Relaxed structures: HgZnTe2

In HgZnTe2, one Hg atom in 6 (site 1 of 2) was replaced by Ag, In or Au. All runs used one cell of 24 atoms, in which the atoms and the lattice relaxed.

Ag substituting for Hg (site 1 of 2) in HgZnTe2 (P2), 1 in 6, relaxed in r2SCAN:
24
Lattice="6.3373 -0.0162 6.3075 -6.3373 0.0162 6.3075 3.1928 -9.4337 0" pbc="T T T"
Te 1.738 -7.853 1.533
Te 1.469 -1.533 1.596
Zn 0.01 -3.086 3.145
Zn 3.184 -6.337 3.174
Hg -3.169 0.008 3.153
Ag 3.169 -0.008 3.157
Te 1.594 -4.706 4.545
Te 4.649 -7.908 4.698
Te 4.882 -1.542 4.698
Te -1.692 -7.843 4.768
Te -1.453 -1.574 4.768
Zn 3.193 -9.399 6.31
Hg 6.303 -6.283 6.274
Hg 3.227 -3.167 6.274
Zn 6.337 -0.051 6.31
Hg 0.07 -6.256 6.352
Hg -3.214 -3.161 6.352
Te 1.454 -1.581 7.84
Te 1.724 -7.9 7.904
Te -1.572 -4.709 8.065
Te 4.765 -4.725 8.062
Zn 3.183 -6.348 9.452
Zn 0.008 -3.097 9.482
Te 1.599 -4.728 10.852

Ag substituting for Hg (site 1 of 2) in HgZnTe2 (P2), 1 in 6, relaxed in PBEsol:
24
Lattice="6.2752 -0.0143 6.249 -6.2752 0.0143 6.249 3.1588 -9.3541 0" pbc="T T T"
Te 1.719 -7.788 1.521
Te 1.469 -1.514 1.587
Zn 3.156 -6.286 3.148
Zn 0.013 -3.061 3.112
Hg -3.138 0.007 3.125
Ag 3.138 -0.007 3.125
Te 1.578 -4.667 4.506
Te 4.617 -7.85 4.65
Te 4.817 -1.518 4.65
Te -1.678 -7.779 4.723
Te -1.439 -1.56 4.723
Hg 6.244 -6.23 6.219
Hg 3.19 -3.138 6.219
Zn 3.159 -9.314 6.252
Hg 0.061 -6.205 6.288
Hg -3.177 -3.135 6.288
Zn 6.275 -0.054 6.252
Te 1.69 -7.84 7.836
Te 1.44 -1.566 7.77
Te -1.558 -4.67 7.988
Te 4.717 -4.684 7.984
Zn 3.146 -6.293 9.361
Zn 0.003 -3.068 9.397
Te 1.58 -4.687 10.755

In substituting for Hg (site 1 of 2) in HgZnTe2 (P2), 1 in 6, relaxed in r2SCAN:
24
Lattice="6.4085 -0.0019 6.3832 -6.4085 0.0019 6.3832 3.2071 -9.4593 0" pbc="T T T"
Te 1.44 -1.608 1.527
Te 1.752 -7.885 1.579
Zn 3.197 -6.345 3.191
Zn -0.013 -3.113 3.193
Hg -3.204 0.001 3.196
Te 1.595 -4.724 4.573
Te -1.746 -7.883 4.806
Te -1.456 -1.574 4.806
Te 4.652 -7.85 4.856
Te 4.964 -1.612 4.856
Zn -3.202 -9.434 6.383
Hg -0.033 -6.218 6.356
Hg 6.453 -6.215 6.414
Hg -3.169 -3.239 6.356
Hg 3.162 -3.246 6.414
Zn 0 -0.024 6.383
Te 1.767 -7.851 7.91
Te 1.455 -1.575 7.962
Te -1.601 -4.729 8.193
Te 4.808 -4.731 8.181
Zn 3.22 -6.347 9.576
Zn 0.01 -3.115 9.574
In -3.204 0.001 9.573
Te 1.612 -4.735 10.957

In substituting for Hg (site 1 of 2) in HgZnTe2 (P2), 1 in 6, relaxed in PBEsol:
24
Lattice="6.3488 -0.0022 6.3251 -6.3488 0.0022 6.3251 3.1777 -9.3856 0" pbc="T T T"
Te 1.424 -1.598 1.512
Te 1.728 -7.821 1.566
Zn 3.165 -6.291 3.16
Zn -0.014 -3.095 3.166
Hg -3.174 0.001 3.167
Te 1.579 -4.689 4.541
Te -1.723 -7.819 4.76
Te 4.606 -7.787 4.813
Te -1.449 -1.565 4.76
Te 4.921 -1.601 4.813
Zn -3.171 -9.352 6.325
Hg -0.029 -6.181 6.306
Hg 6.389 -6.178 6.348
Hg -3.142 -3.203 6.306
Hg 3.137 -3.21 6.348
Zn 0 -0.031 6.325
Te 1.754 -7.787 7.837
Te 1.449 -1.564 7.891
Te -1.586 -4.692 8.112
Te 4.763 -4.694 8.095
Zn 3.192 -6.29 9.491
Zn 0.012 -3.095 9.485
In -3.174 0.001 9.485
Te 1.598 -4.696 10.866

In substituting for Hg (site 1 of 2) in HgZnTe2 (P2), 1 in 6, relaxed in HSE06:
24
Lattice="6.4048 -0.0051 6.3863 -6.4048 0.0051 6.3863 3.2099 -9.5389 0" pbc="T T T"
Te 1.456 -1.62 1.528
Te 1.735 -7.946 1.582
Zn 3.192 -6.385 3.19
Zn -0.009 -3.147 3.198
Hg -3.202 0.003 3.195
In 3.202 -0.003 3.195
Te 1.6 -4.761 4.61
Te -1.722 -7.945 4.804
Te -1.473 -1.589 4.804
Te 4.657 -7.92 4.852
Te 4.957 -1.624 4.852
Zn -3.194 -9.501 6.388
Hg -0.031 -6.281 6.359
Hg 6.44 -6.293 6.414
Hg -3.164 -3.253 6.359
Hg 3.175 -3.251 6.414
Zn 0 -0.033 6.388
Te 1.754 -7.919 7.914
Te 1.475 -1.593 7.968
Te -1.597 -4.767 8.168
Te 4.807 -4.772 8.158
Zn 3.218 -6.392 9.584
Zn 0.018 -3.154 9.576
Te 1.609 -4.777 10.997

Au substituting for Hg (site 1 of 2) in HgZnTe2 (P2), 1 in 6, relaxed in r2SCAN:
24
Lattice="6.3307 0.0027 6.2544 -6.3307 -0.0027 6.2544 3.1612 -9.4828 0" pbc="T T T"
Te 1.704 -7.894 1.524
Te 1.465 -1.528 1.614
Zn 3.162 -6.37 3.137
Zn -0.006 -3.123 3.121
Hg -3.165 -0.001 3.129
Te 1.582 -4.741 4.515
Te 4.631 -7.97 4.64
Te 4.861 -1.51 4.64
Te -1.707 -7.889 4.736
Te -1.462 -1.596 4.736
Hg 6.273 -6.312 6.198
Hg 3.219 -3.168 6.198
Zn 3.161 -9.474 6.254
Hg 0.049 -6.296 6.309
Hg -3.218 -3.189 6.309
Zn 6.331 -0.006 6.254
Te 1.457 -1.589 7.778
Te 1.696 -7.955 7.868
Te -1.585 -4.743 8.012
Te 4.746 -4.74 7.985
Zn 3.167 -6.36 9.376
Zn -0.001 -3.113 9.391
Au -3.165 -0.001 9.358
Te 1.579 -4.742 10.77

Au substituting for Hg (site 1 of 2) in HgZnTe2 (P2), 1 in 6, relaxed in PBEsol:
24
Lattice="6.2689 0.0002 6.209 -6.2689 -0.0002 6.209 3.1342 -9.401 0" pbc="T T T"
Te 1.692 -7.828 1.515
Te 1.467 -1.512 1.598
Zn 3.138 -6.317 3.118
Zn 0.002 -3.089 3.094
Hg -3.134 0 3.107
Te 1.57 -4.698 4.482
Te 4.602 -7.902 4.609
Te 4.801 -1.499 4.609
Te -1.689 -7.822 4.699
Te -1.445 -1.579 4.699
Zn 3.134 -9.382 6.209
Hg 6.221 -6.256 6.164
Hg 3.182 -3.145 6.164
Zn 6.269 -0.018 6.209
Hg 0.046 -6.239 6.253
Hg -3.18 -3.162 6.253
Te 1.442 -1.573 7.724
Te 1.667 -7.889 7.807
Te -1.567 -4.701 7.948
Te 4.702 -4.7 7.928
Zn 3.133 -6.312 9.303
Zn -0.004 -3.084 9.327
Au -3.134 0 9.299
Te 1.565 -4.703 10.691
